Relaxed structures: SiC

In SiC, one Si atom in 16 was replaced by Al, In or Bi. All runs used one cell of 32 atoms, in which the atoms and the lattice relaxed.

Al substituting for Si in SiC (F-43m), 1 in 16, spin-polarized, relaxed in PBEsol (GPAW):
{"group": "I-43m", "cell": {"a": 8.763}, "sites": [["Al", "2a", 0, 0, 0], ["C", "8c", 0.1309, 0.1309, 0.8691], ["C", "24g", 0.1241, 0.1241, 0.3749], ["Si", "6b", 0, 0, 0.5], ["Si", "24g", 0.001, 0.2503, 0.7497]]}

In substituting for Si in SiC (F-43m), 1 in 16, spin-polarized, relaxed in PBEsol (GPAW):
{"group": "I-43m", "cell": {"a": 8.817}, "sites": [["C", "8c", 0.1399, 0.1399, 0.8601], ["C", "24g", 0.1228, 0.1228, 0.3745], ["In", "2a", 0, 0, 0], ["Si", "6b", 0, 0, 0.5], ["Si", "24g", 0.0013, 0.2525, 0.7475]]}

Bi substituting for Si in SiC (F-43m), 1 in 16, spin-polarized, relaxed in PBEsol (GPAW):
{"group": "I-43m", "cell": {"a": 8.834}, "sites": [["Bi", "2a", 0, 0, 0], ["C", "8c", 0.1411, 0.1411, 0.8589], ["C", "24g", 0.1227, 0.1227, 0.3742], ["Si", "6b", 0, 0, 0.5], ["Si", "24g", 0.0001, 0.2549, 0.7451]]}
